Relaxed structures from a DFT study of Co on Al's site in AlF3 (R-3c)

They can include metastable forms and reference structures, such as a clean host or a free molecule. Learned potentials proposed many of the starting structures, and made any amorphous part.

A periodic cell (Al15CoF48), relaxed in r2SCAN:
64
Lattice="-4.884 -8.4593 0 -9.768 0 0 -4.884 -2.8198 -8.323" pbc="T T T"
F -14.233 -9.872 -7.282
F -9.255 -9.862 -7.265
F -16.081 -8.115 -7.282
F -11.187 -8.13 -7.293
F -13.635 -7.395 -7.283
F -8.755 -7.381 -7.28
F -11.782 -5.646 -7.278
F -6.899 -5.625 -7.294
F -13.679 -3.969 -7.264
F -8.764 -3.892 -7.278
F -11.21 -3.163 -7.29
F -6.366 -3.085 -7.267
Al -14.651 -8.46 -6.243
Al -9.764 -8.456 -6.24
Al -12.205 -4.232 -6.239
Al -7.327 -4.23 -6.24
F -15.663 -9.529 -5.205
F -10.773 -9.533 -5.208
F -13.219 -8.803 -5.204
F -8.335 -8.79 -5.191
F -15.067 -7.049 -5.203
F -10.194 -7.048 -5.202
F -13.209 -5.305 -5.191
F -8.332 -5.308 -5.203
F -10.771 -4.565 -5.203
F -5.889 -4.567 -5.212
F -12.632 -2.819 -5.209
F -7.753 -2.827 -5.19
Al -14.65 -5.639 -4.163
Al -9.766 -5.64 -4.163
Al -12.208 -1.41 -4.163
Al -7.324 -1.41 -4.163
F -11.778 -8.452 -3.136
F -6.899 -8.461 -3.116
F -13.643 -6.711 -3.114
F -8.761 -6.714 -3.122
F -11.2 -5.971 -3.122
F -6.322 -5.974 -3.133
F -9.338 -4.232 -3.123
F -4.465 -4.23 -3.122
F -11.196 -2.49 -3.135
F -6.313 -2.476 -3.121
F -3.869 -1.751 -3.12
F -8.758 -1.745 -3.117
Al -12.204 -7.048 -2.085
Al -7.326 -7.047 -2.086
Al -9.767 -2.823 -2.086
Al -4.882 -2.819 -2.082
F -13.165 -8.195 -1.059
F -5.853 -7.31 -1.062
F -10.276 -1.417 -1.06
F -8.322 -8.117 -1.036
F -10.768 -7.388 -1.048
F -12.632 -5.654 -1.031
F -7.75 -5.633 -1.048
F -10.777 -3.898 -1.046
F -5.897 -3.884 -1.043
F -3.45 -3.165 -1.044
F -8.345 -3.15 -1.032
F -5.3 -1.407 -1.043
Al -12.208 -4.229 -0.001
Al -7.324 -4.23 -0.001
Co -9.765 0 -0.001
Al -4.882 0 -0.001

A periodic cell (Al15CoF48, atomic moments summing to 2 μB), relaxed in r2SCAN:
64
Lattice="-4.884 -8.4593 0 -9.768 0 0 -4.884 -2.8198 -8.323" pbc="T T T"
F -14.233 -9.875 -7.28
F -16.082 -8.112 -7.278
F -11.182 -8.118 -7.29
F -13.633 -7.396 -7.281
F -8.753 -7.361 -7.27
F -11.788 -5.637 -7.282
F -6.9 -5.621 -7.298
F -13.684 -3.976 -7.27
F -8.792 -3.903 -7.264
F -11.221 -3.153 -7.298
F -9.235 -9.829 -7.221
F -6.414 -3.089 -7.241
Al -14.65 -8.461 -6.244
Al -9.759 -8.44 -6.226
Al -12.196 -4.227 -6.236
Al -7.346 -4.235 -6.231
F -15.666 -9.524 -5.205
F -10.774 -9.533 -5.207
F -13.221 -8.806 -5.205
F -8.335 -8.761 -5.158
F -15.064 -7.048 -5.203
F -10.21 -7.04 -5.196
F -13.212 -5.293 -5.198
F -8.333 -5.327 -5.202
F -10.765 -4.556 -5.204
F -5.899 -4.572 -5.204
F -12.643 -2.807 -5.226
F -7.77 -2.838 -5.167
Al -14.65 -5.639 -4.163
Al -9.766 -5.64 -4.163
Al -12.208 -1.41 -4.163
Al -7.324 -1.41 -4.163
F -11.762 -8.441 -3.158
F -11.197 -2.519 -3.167
F -6.889 -8.472 -3.099
F -13.632 -6.707 -3.121
F -8.767 -6.723 -3.121
F -11.199 -5.953 -3.123
F -6.319 -5.985 -3.127
F -9.322 -4.239 -3.129
F -4.467 -4.231 -3.122
F -6.311 -2.473 -3.12
F -3.865 -1.756 -3.121
F -8.758 -1.746 -3.117
Al -7.335 -7.053 -2.089
Al -12.186 -7.044 -2.094
Al -9.773 -2.839 -2.1
Al -4.882 -2.819 -2.082
F -13.117 -8.19 -1.084
F -10.739 -7.376 -1.061
F -5.847 -7.303 -1.055
F -10.779 -3.918 -1.056
F -10.297 -1.45 -1.104
F -8.311 -8.127 -1.028
F -12.632 -5.658 -1.027
F -7.743 -5.642 -1.044
F -5.899 -3.882 -1.044
F -8.35 -3.161 -1.036
F -3.45 -3.167 -1.047
F -5.299 -1.404 -1.046
Al -12.208 -4.23 -0.001
Al -7.324 -4.23 -0.001
Co -9.765 0 -0.001
Al -4.881 0 -0.001

A periodic cell (Al15CoF48, atomic moments summing to 3.9 μB), relaxed in r2SCAN:
64
Lattice="-4.884 -8.4593 0 -9.768 0 0 -4.884 -2.8198 -8.323" pbc="T T T"
F -14.237 -9.876 -7.277
F -16.083 -8.113 -7.278
F -11.184 -8.132 -7.3
F -13.633 -7.395 -7.28
F -8.752 -7.35 -7.263
F -11.768 -5.653 -7.268
F -6.893 -5.619 -7.302
F -8.784 -3.902 -7.264
F -11.227 -3.162 -7.309
F -9.222 -9.817 -7.232
F -13.674 -4.004 -7.24
F -6.383 -3.093 -7.221
Al -14.651 -8.459 -6.243
Al -9.761 -8.439 -6.229
Al -12.195 -4.238 -6.23
Al -7.343 -4.24 -6.226
F -15.667 -9.522 -5.206
F -10.78 -9.543 -5.223
F -13.221 -8.809 -5.205
F -8.341 -8.758 -5.155
F -15.064 -7.047 -5.206
F -10.223 -7.038 -5.201
F -13.188 -5.309 -5.167
F -8.327 -5.337 -5.2
F -5.881 -4.568 -5.217
F -10.751 -4.545 -5.206
F -12.642 -2.808 -5.225
F -7.776 -2.845 -5.16
Al -14.65 -5.64 -4.163
Al -9.766 -5.639 -4.163
Al -12.208 -1.41 -4.163
Al -7.324 -1.41 -4.163
F -11.755 -8.434 -3.166
F -6.345 -5.97 -3.159
F -11.19 -2.521 -3.171
F -6.89 -8.471 -3.101
F -13.651 -6.712 -3.11
F -8.779 -6.734 -3.12
F -11.205 -5.942 -3.125
F -9.308 -4.241 -3.125
F -4.468 -4.233 -3.119
F -6.31 -2.471 -3.12
F -3.864 -1.757 -3.12
F -8.752 -1.737 -3.103
Al -12.189 -7.039 -2.1
Al -7.337 -7.041 -2.095
Al -9.77 -2.841 -2.097
Al -4.881 -2.819 -2.082
F -13.148 -8.187 -1.105
F -10.748 -7.376 -1.06
F -5.858 -7.276 -1.085
F -7.764 -5.627 -1.057
F -10.78 -3.929 -1.062
F -10.31 -1.463 -1.093
F -8.305 -8.116 -1.015
F -12.639 -5.66 -1.024
F -5.899 -3.884 -1.045
F -3.448 -3.166 -1.047
F -8.348 -3.148 -1.024
F -5.295 -1.403 -1.049
Al -12.208 -4.23 -0.001
Al -7.324 -4.23 -0.001
Co -9.765 0 -0.001
Al -4.882 0 -0.001

A periodic cell (Al15CoF48, charge +2, atomic moments summing to 1.9 μB), relaxed in r2SCAN:
64
Lattice="-4.884 -8.4593 0 -9.768 0 0 -4.884 -2.8198 -8.323" pbc="T T T"
F -14.259 -9.876 -7.281
F -9.212 -9.936 -7.301
F -11.158 -8.155 -7.326
F -16.07 -8.088 -7.284
F -13.614 -7.413 -7.278
F -8.748 -7.409 -7.264
F -11.803 -5.634 -7.269
F -6.888 -5.591 -7.323
F -13.763 -3.969 -7.302
F -8.741 -3.876 -7.268
F -11.247 -3.172 -7.322
F -6.322 -3.012 -7.3
Al -14.65 -8.459 -6.235
Al -9.791 -8.4 -6.201
Al -7.362 -4.282 -6.2
Al -12.143 -4.238 -6.201
F -15.676 -9.521 -5.202
F -10.777 -9.542 -5.24
F -13.221 -8.816 -5.196
F -8.357 -8.801 -5.206
F -15.059 -7.042 -5.2
F -10.263 -7.022 -5.198
F -8.322 -5.38 -5.198
F -13.21 -5.281 -5.21
F -5.884 -4.56 -5.233
F -10.714 -4.518 -5.197
F -12.642 -2.817 -5.234
F -7.737 -2.837 -5.207
Al -14.65 -5.64 -4.163
Al -9.766 -5.64 -4.162
Al -12.207 -1.41 -4.163
Al -7.324 -1.41 -4.163
F -6.89 -8.462 -3.092
F -11.795 -8.442 -3.119
F -8.818 -6.761 -3.128
F -13.648 -6.719 -3.092
F -6.323 -5.998 -3.117
F -11.21 -5.9 -3.126
F -9.269 -4.258 -3.127
F -4.472 -4.237 -3.126
F -11.173 -2.478 -3.121
F -6.31 -2.464 -3.13
F -3.854 -1.759 -3.123
F -8.754 -1.738 -3.086
Al -12.171 -6.998 -2.125
Al -7.388 -7.041 -2.125
Al -9.741 -2.878 -2.125
Al -4.881 -2.82 -2.09
F -10.791 -7.402 -1.057
F -7.729 -5.644 -1.056
F -10.784 -3.871 -1.061
F -13.21 -8.268 -1.026
F -8.286 -8.106 -1.003
F -5.769 -7.31 -1.025
F -12.642 -5.689 -1.002
F -5.917 -3.866 -1.048
F -3.461 -3.191 -1.042
F -8.374 -3.125 -0.999
F -5.272 -1.403 -1.045
F -10.321 -1.345 -1.025
Al -12.208 -4.23 -0.001
Al -7.323 -4.23 -0.001
Co -9.767 -0.001 -0.003
Al -4.882 0 -0.001

A periodic cell (Al15CoF48, charge +2, atomic moments summing to 4 μB), relaxed in r2SCAN:
64
Lattice="-4.884 -8.4593 0 -9.768 0 0 -4.884 -2.8198 -8.323" pbc="T T T"
F -14.253 -9.872 -7.281
F -16.067 -8.09 -7.283
F -11.155 -8.139 -7.327
F -13.613 -7.414 -7.27
F -8.741 -7.386 -7.261
F -11.783 -5.653 -7.262
F -6.904 -5.6 -7.322
F -13.673 -3.973 -7.268
F -8.772 -3.881 -7.256
F -11.23 -3.174 -7.313
F -6.368 -3.096 -7.265
F -9.26 -9.863 -7.25
Al -14.651 -8.459 -6.24
Al -9.777 -8.406 -6.204
Al -7.363 -4.266 -6.206
Al -12.152 -4.246 -6.201
F -15.682 -9.511 -5.212
F -10.788 -9.533 -5.234
F -13.232 -8.823 -5.199
F -8.362 -8.78 -5.163
F -15.052 -7.049 -5.2
F -10.248 -7.024 -5.202
F -8.324 -5.364 -5.199
F -13.198 -5.293 -5.183
F -5.88 -4.575 -5.236
F -10.726 -4.528 -5.194
F -12.637 -2.807 -5.235
F -7.745 -2.846 -5.171
Al -14.65 -5.64 -4.163
Al -9.766 -5.639 -4.163
Al -12.208 -1.41 -4.163
Al -7.324 -1.41 -4.163
F -11.786 -8.433 -3.154
F -11.17 -2.499 -3.162
F -6.895 -8.472 -3.09
F -8.806 -6.751 -3.131
F -13.651 -6.704 -3.09
F -6.333 -5.987 -3.142
F -11.208 -5.915 -3.126
F -9.284 -4.255 -3.123
F -4.48 -4.231 -3.125
F -6.3 -2.456 -3.127
F -3.85 -1.768 -3.114
F -8.743 -1.746 -3.092
Al -12.168 -7.013 -2.12
Al -7.379 -7.033 -2.124
Al -9.755 -2.873 -2.121
Al -4.88 -2.82 -2.086
F -13.163 -8.183 -1.061
F -10.76 -7.398 -1.07
F -5.858 -7.306 -1.057
F -7.749 -5.626 -1.063
F -10.791 -3.893 -1.065
F -5.919 -3.865 -1.055
F -10.271 -1.416 -1.076
F -8.301 -8.105 -1.012
F -12.627 -5.68 -1.003
F -3.465 -3.19 -1.042
F -8.377 -3.14 -0.998
F -5.279 -1.407 -1.044
Al -12.208 -4.23 -0.001
Al -7.324 -4.229 -0.001
Co -9.765 0 -0.001
Al -4.882 0 -0.001

A periodic cell (Al15CoF48, charge +4, atomic moments summing to 3.8 μB), relaxed in r2SCAN:
64
Lattice="-4.884 -8.4593 0 -9.768 0 0 -4.884 -2.8198 -8.323" pbc="T T T"
F -11.113 -8.145 -7.366
F -9.202 -9.952 -7.304
F -14.277 -9.876 -7.278
F -16.037 -8.057 -7.297
F -13.582 -7.441 -7.254
F -11.808 -5.646 -7.258
F -6.91 -5.572 -7.347
F -13.791 -3.977 -7.294
F -11.254 -3.193 -7.341
F -6.331 -2.985 -7.307
F -8.718 -7.423 -7.239
F -8.751 -3.859 -7.248
Al -14.651 -8.459 -6.232
Al -9.798 -8.378 -6.181
Al -7.375 -4.292 -6.187
Al -12.124 -4.246 -6.184
F -10.808 -9.53 -5.266
F -15.704 -9.5 -5.221
F -13.251 -8.836 -5.178
F -8.392 -8.808 -5.17
F -15.052 -7.045 -5.198
F -10.29 -7.01 -5.202
F -8.319 -5.403 -5.205
F -13.208 -5.275 -5.203
F -5.882 -4.577 -5.245
F -10.697 -4.502 -5.195
F -7.728 -2.853 -5.184
F -12.637 -2.808 -5.247
Al -14.65 -5.64 -4.163
Al -9.765 -5.64 -4.163
Al -12.208 -1.41 -4.163
Al -7.324 -1.41 -4.163
F -11.14 -2.471 -3.155
F -6.894 -8.472 -3.078
F -11.804 -8.426 -3.141
F -8.834 -6.777 -3.131
F -13.649 -6.703 -3.081
F -6.323 -6.005 -3.122
F -11.212 -5.876 -3.121
F -9.241 -4.269 -3.124
F -4.48 -4.234 -3.128
F -6.281 -2.443 -3.147
F -3.828 -1.78 -3.104
F -8.724 -1.748 -3.059
Al -12.156 -6.986 -2.139
Al -7.407 -7.034 -2.141
Al -9.733 -2.902 -2.145
Al -4.881 -2.82 -2.093
F -10.781 -7.42 -1.077
F -7.723 -5.633 -1.067
F -10.814 -3.856 -1.087
F -5.949 -3.838 -1.071
F -13.202 -8.293 -1.019
F -8.278 -8.087 -0.985
F -5.741 -7.304 -1.03
F -12.623 -5.707 -0.979
F -3.495 -3.222 -1.028
F -8.418 -3.134 -0.959
F -5.255 -1.403 -1.048
F -10.329 -1.327 -1.02
Al -12.208 -4.23 -0.002
Al -7.324 -4.23 -0.001
Co -9.765 -0.001 0.001
Al -4.882 0 -0.002

A periodic cell (Al15CoF48, charge -2, atomic moments summing to 2 μB), relaxed in r2SCAN:
64
Lattice="-4.884 -8.4593 0 -9.768 0 0 -4.884 -2.8198 -8.323" pbc="T T T"
F -14.235 -9.877 -7.264
F -16.085 -8.11 -7.264
F -11.189 -8.135 -7.299
F -13.633 -7.391 -7.268
F -8.755 -7.263 -7.252
F -6.894 -5.626 -7.3
F -8.864 -3.95 -7.252
F -11.21 -3.161 -7.295
F -9.044 -9.692 -7.18
F -11.68 -5.706 -7.248
F -13.635 -4.237 -7.179
F -6.612 -2.995 -7.182
Al -9.732 -8.458 -6.253
Al -12.224 -4.259 -6.252
Al -7.34 -4.203 -6.253
Al -14.649 -8.459 -6.246
F -15.665 -9.512 -5.208
F -10.776 -9.546 -5.22
F -13.225 -8.815 -5.214
F -15.052 -7.049 -5.212
F -10.208 -7.044 -5.203
F -8.329 -5.322 -5.206
F -10.762 -4.555 -5.202
F -5.871 -4.563 -5.227
F -12.644 -2.804 -5.227
F -8.334 -8.704 -5.081
F -13.134 -5.346 -5.079
F -7.822 -2.869 -5.081
Al -14.65 -5.64 -4.163
Al -9.766 -5.64 -4.163
Al -12.207 -1.41 -4.163
Al -7.324 -1.41 -4.163
F -11.71 -8.41 -3.244
F -6.398 -5.933 -3.246
F -11.197 -2.576 -3.245
F -6.888 -8.475 -3.098
F -13.661 -6.715 -3.098
F -8.77 -6.725 -3.123
F -11.203 -5.957 -3.119
F -9.325 -4.235 -3.122
F -4.479 -4.23 -3.113
F -6.305 -2.464 -3.112
F -3.865 -1.768 -3.118
F -8.755 -1.733 -3.105
Al -12.192 -7.077 -2.072
Al -7.307 -7.02 -2.074
Al -9.8 -2.82 -2.072
Al -4.882 -2.82 -2.079
F -12.919 -8.284 -1.143
F -10.668 -7.329 -1.074
F -5.897 -7.042 -1.147
F -7.852 -5.573 -1.078
F -10.776 -4.017 -1.074
F -5.898 -3.888 -1.057
F -3.446 -3.169 -1.062
F -10.488 -1.587 -1.145
F -5.296 -1.402 -1.062
F -8.322 -8.118 -1.031
F -12.637 -5.653 -1.026
F -8.343 -3.145 -1.026
Al -12.208 -4.23 -0.001
Al -7.324 -4.23 -0.001
Co -9.766 0 -0.001
Al -4.882 0 -0.001

A periodic cell (Al15CoF48, charge -1, atomic moments summing to 3 μB), relaxed in r2SCAN:
64
Lattice="-4.884 -8.4593 0 -9.768 0 0 -4.884 -2.8198 -8.323" pbc="T T T"
F -14.232 -9.875 -7.273
F -16.085 -8.114 -7.272
F -11.188 -8.132 -7.299
F -13.634 -7.393 -7.275
F -8.756 -7.315 -7.265
F -11.724 -5.682 -7.257
F -6.898 -5.626 -7.299
F -8.822 -3.923 -7.259
F -11.208 -3.163 -7.293
F -9.161 -9.759 -7.196
F -13.636 -4.102 -7.197
F -6.501 -3.057 -7.2
Al -14.65 -8.46 -6.245
Al -9.747 -8.448 -6.239
Al -12.208 -4.252 -6.238
Al -7.342 -4.219 -6.239
F -15.667 -9.519 -5.209
F -10.779 -9.538 -5.213
F -13.224 -8.812 -5.21
F -15.058 -7.05 -5.209
F -10.21 -7.041 -5.202
F -8.33 -5.325 -5.204
F -10.759 -4.555 -5.201
F -5.879 -4.569 -5.22
F -12.636 -2.809 -5.219
F -8.336 -8.734 -5.122
F -13.163 -5.333 -5.126
F -7.797 -2.855 -5.121
Al -14.65 -5.64 -4.163
Al -9.766 -5.64 -4.163
Al -12.208 -1.41 -4.163
Al -7.324 -1.41 -4.163
F -11.734 -8.424 -3.204
F -6.369 -5.946 -3.199
F -11.195 -2.545 -3.203
F -6.896 -8.471 -3.107
F -13.653 -6.709 -3.105
F -8.773 -6.725 -3.124
F -11.203 -5.954 -3.122
F -9.322 -4.238 -3.123
F -4.474 -4.23 -3.117
F -6.307 -2.467 -3.116
F -3.865 -1.761 -3.116
F -8.753 -1.74 -3.111
Al -12.189 -7.06 -2.086
Al -7.324 -7.028 -2.087
Al -9.784 -2.831 -2.086
Al -4.881 -2.819 -2.08
F -13.031 -8.222 -1.125
F -10.709 -7.356 -1.066
F -5.896 -7.177 -1.128
F -7.807 -5.597 -1.069
F -10.776 -3.964 -1.061
F -5.897 -3.887 -1.051
F -3.446 -3.165 -1.054
F -10.37 -1.519 -1.129
F -5.3 -1.404 -1.053
F -8.324 -8.117 -1.033
F -12.633 -5.653 -1.026
F -8.343 -3.147 -1.027
Al -12.208 -4.23 -0.001
Al -7.324 -4.23 -0.001
Co -9.766 0 -0.001
Al -4.882 0 -0.001

A periodic cell (Al15CoF48, charge +1, atomic moments summing to 1 μB), relaxed in r2SCAN:
64
Lattice="-4.884 -8.4593 0 -9.768 0 0 -4.884 -2.8198 -8.323" pbc="T T T"
F -14.25 -9.881 -7.286
F -9.227 -9.923 -7.297
F -16.078 -8.106 -7.285
F -11.174 -8.147 -7.311
F -13.626 -7.408 -7.288
F -8.756 -7.407 -7.277
F -11.797 -5.639 -7.277
F -6.894 -5.612 -7.312
F -13.739 -3.977 -7.297
F -8.745 -3.887 -7.277
F -11.232 -3.173 -7.317
F -6.331 -3.043 -7.306
Al -14.65 -8.464 -6.245
Al -9.783 -8.431 -6.224
Al -7.341 -4.264 -6.226
Al -12.17 -4.236 -6.224
F -15.669 -9.528 -5.204
F -10.773 -9.543 -5.228
F -13.218 -8.814 -5.206
F -8.348 -8.803 -5.212
F -15.062 -7.049 -5.205
F -10.227 -7.036 -5.203
F -13.209 -5.292 -5.211
F -8.322 -5.345 -5.2
F -5.882 -4.566 -5.231
F -10.738 -4.541 -5.206
F -12.639 -2.821 -5.231
F -7.735 -2.834 -5.214
Al -14.648 -5.645 -4.168
Al -9.765 -5.64 -4.165
Al -12.209 -1.414 -4.168
Al -7.325 -1.414 -4.166
F -11.792 -8.45 -3.124
F -6.895 -8.465 -3.106
F -13.646 -6.723 -3.104
F -8.791 -6.739 -3.124
F -6.32 -5.997 -3.124
F -11.207 -5.935 -3.13
F -9.305 -4.247 -3.127
F -4.469 -4.24 -3.13
F -11.188 -2.482 -3.121
F -6.316 -2.475 -3.129
F -3.864 -1.76 -3.132
F -8.76 -1.744 -3.106
Al -7.359 -7.052 -2.109
Al -12.186 -7.022 -2.111
Al -9.754 -2.852 -2.105
Al -4.883 -2.825 -2.09
F -10.783 -7.401 -1.058
F -7.729 -5.651 -1.053
F -10.781 -3.879 -1.052
F -13.192 -8.254 -1.035
F -8.296 -8.116 -1.017
F -5.785 -7.316 -1.04
F -12.638 -5.68 -1.018
F -5.907 -3.88 -1.047
F -3.455 -3.186 -1.049
F -8.36 -3.139 -1.019
F -10.288 -1.37 -1.044
F -5.282 -1.408 -1.049
Al -12.21 -4.236 -0.003
Al -7.324 -4.233 -0.005
Co -9.761 -0.005 -0.007
Al -4.88 -0.005 -0.006

A periodic cell (Al15CoF48, charge +1, atomic moments summing to 3 μB), relaxed in r2SCAN:
64
Lattice="-4.884 -8.4593 0 -9.768 0 0 -4.884 -2.8198 -8.323" pbc="T T T"
F -14.247 -9.876 -7.282
F -16.08 -8.099 -7.278
F -11.166 -8.134 -7.307
F -13.623 -7.404 -7.281
F -8.745 -7.36 -7.254
F -11.802 -5.629 -7.278
F -6.873 -5.594 -7.326
F -13.736 -3.959 -7.268
F -8.747 -3.886 -7.273
F -11.23 -3.166 -7.31
F -6.354 -3.051 -7.309
F -9.247 -9.849 -7.24
Al -14.65 -8.459 -6.241
Al -9.766 -8.409 -6.206
Al -7.345 -4.268 -6.217
Al -12.164 -4.229 -6.216
F -15.671 -9.521 -5.202
F -10.772 -9.529 -5.216
F -13.219 -8.811 -5.2
F -8.341 -8.759 -5.163
F -15.06 -7.042 -5.202
F -10.248 -7.024 -5.195
F -8.325 -5.356 -5.205
F -13.206 -5.283 -5.2
F -5.884 -4.564 -5.224
F -10.736 -4.531 -5.198
F -12.654 -2.801 -5.248
F -7.733 -2.832 -5.211
Al -14.65 -5.64 -4.163
Al -9.766 -5.64 -4.163
Al -12.208 -1.41 -4.163
Al -7.324 -1.41 -4.163
F -11.191 -2.52 -3.163
F -6.877 -8.478 -3.078
F -11.799 -8.447 -3.115
F -13.647 -6.715 -3.101
F -8.795 -6.748 -3.127
F -6.326 -5.996 -3.126
F -11.206 -5.923 -3.12
F -9.283 -4.255 -3.131
F -4.471 -4.237 -3.124
F -6.313 -2.469 -3.125
F -8.76 -1.75 -3.11
F -3.861 -1.758 -3.124
Al -12.187 -7.011 -2.108
Al -7.367 -7.05 -2.11
Al -9.765 -2.87 -2.119
Al -4.881 -2.82 -2.085
F -10.785 -7.392 -1.052
F -5.796 -7.321 -1.057
F -10.786 -3.92 -1.071
F -10.285 -1.431 -1.085
F -13.178 -8.228 -1.017
F -8.302 -8.113 -1.014
F -12.659 -5.685 -0.999
F -7.73 -5.65 -1.048
F -5.907 -3.876 -1.045
F -3.451 -3.18 -1.048
F -8.366 -3.145 -1.018
F -5.284 -1.404 -1.043
Al -12.208 -4.23 -0.001
Al -7.324 -4.23 -0.001
Co -9.766 0 -0.001
Al -4.882 0 -0.001

A periodic cell (Al15CoF48, charge +1, atomic moments summing to 4.9 μB), relaxed in r2SCAN:
64
Lattice="-4.884 -8.4593 0 -9.768 0 0 -4.884 -2.8198 -8.323" pbc="T T T"
F -14.249 -9.88 -7.276
F -9.26 -9.854 -7.258
F -16.079 -8.098 -7.278
F -11.169 -8.149 -7.317
F -13.622 -7.404 -7.28
F -8.75 -7.372 -7.26
F -11.776 -5.651 -7.261
F -6.888 -5.599 -7.318
F -13.673 -3.972 -7.258
F -8.773 -3.896 -7.261
F -11.24 -3.169 -7.319
F -6.373 -3.092 -7.265
Al -14.649 -8.459 -6.241
Al -9.775 -8.407 -6.207
Al -7.362 -4.265 -6.208
Al -12.159 -4.246 -6.207
F -15.672 -9.518 -5.201
F -10.776 -9.544 -5.234
F -13.219 -8.815 -5.202
F -8.348 -8.771 -5.175
F -15.054 -7.042 -5.204
F -10.255 -7.024 -5.198
F -8.321 -5.371 -5.198
F -13.187 -5.298 -5.173
F -5.876 -4.561 -5.237
F -10.72 -4.522 -5.198
F -12.642 -2.809 -5.237
F -7.759 -2.846 -5.177
Al -14.65 -5.64 -4.163
Al -9.766 -5.639 -4.163
Al -12.208 -1.41 -4.163
Al -7.324 -1.41 -4.163
F -6.346 -5.981 -3.154
F -11.183 -2.507 -3.151
F -6.889 -8.47 -3.088
F -11.773 -8.434 -3.149
F -8.811 -6.757 -3.128
F -13.656 -6.718 -3.088
F -11.211 -5.908 -3.127
F -9.277 -4.255 -3.127
F -4.476 -4.237 -3.122
F -6.312 -2.465 -3.124
F -3.859 -1.761 -3.125
F -8.755 -1.735 -3.092
Al -12.169 -7.015 -2.117
Al -7.373 -7.033 -2.119
Al -9.757 -2.872 -2.119
Al -4.882 -2.82 -2.085
F -13.159 -8.187 -1.06
F -10.759 -7.382 -1.063
F -5.859 -7.307 -1.067
F -7.756 -5.629 -1.064
F -10.78 -3.907 -1.065
F -10.272 -1.425 -1.066
F -8.292 -8.109 -1.006
F -12.643 -5.68 -1.007
F -5.909 -3.876 -1.046
F -3.452 -3.18 -1.047
F -8.363 -3.13 -1.008
F -5.283 -1.399 -1.05
Al -12.207 -4.229 -0.001
Al -7.323 -4.23 -0.001
Co -9.766 0 -0.001
Al -4.882 0 -0.001

A periodic cell (Al15CoF48, charge +3, atomic moments summing to 2.9 μB), relaxed in r2SCAN:
64
Lattice="-4.884 -8.4593 0 -9.768 0 0 -4.884 -2.8198 -8.323" pbc="T T T"
F -14.268 -9.872 -7.282
F -9.216 -9.945 -7.293
F -16.059 -8.078 -7.287
F -11.141 -8.146 -7.338
F -13.605 -7.422 -7.27
F -8.735 -7.413 -7.258
F -11.81 -5.639 -7.266
F -6.896 -5.58 -7.334
F -13.771 -3.985 -7.303
F -8.738 -3.865 -7.261
F -11.242 -3.183 -7.323
F -6.319 -3.013 -7.312
Al -14.649 -8.459 -6.235
Al -9.792 -8.384 -6.191
Al -7.373 -4.29 -6.186
Al -12.134 -4.24 -6.192
F -15.685 -9.513 -5.211
F -10.785 -9.535 -5.247
F -13.23 -8.822 -5.192
F -8.372 -8.806 -5.192
F -15.052 -7.045 -5.2
F -10.272 -7.017 -5.198
F -8.322 -5.392 -5.199
F -13.21 -5.276 -5.205
F -5.885 -4.57 -5.238
F -10.709 -4.516 -5.196
F -12.635 -2.813 -5.235
F -7.729 -2.84 -5.199
Al -14.65 -5.639 -4.162
Al -9.766 -5.64 -4.163
Al -12.208 -1.41 -4.163
Al -7.323 -1.41 -4.163
F -6.897 -8.467 -3.09
F -11.802 -8.439 -3.126
F -8.823 -6.763 -3.129
F -13.647 -6.709 -3.087
F -6.322 -6.003 -3.12
F -11.21 -5.887 -3.127
F -9.26 -4.262 -3.128
F -4.479 -4.234 -3.125
F -11.16 -2.473 -3.133
F -6.301 -2.457 -3.134
F -3.846 -1.766 -3.114
F -8.746 -1.744 -3.078
Al -12.159 -6.989 -2.14
Al -7.398 -7.039 -2.134
Al -9.739 -2.895 -2.135
Al -4.882 -2.82 -2.09
F -10.793 -7.414 -1.065
F -7.722 -5.64 -1.06
F -10.797 -3.866 -1.069
F -5.926 -3.857 -1.055
F -13.212 -8.267 -1.014
F -8.289 -8.096 -1.002
F -5.761 -7.296 -1.023
F -12.635 -5.699 -0.992
F -3.472 -3.202 -1.039
F -8.391 -3.132 -0.988
F -5.264 -1.406 -1.044
F -10.315 -1.333 -1.033
Al -12.207 -4.23 -0.001
Al -7.324 -4.23 -0.001
Co -9.765 0.001 0
Al -4.882 0 -0.001
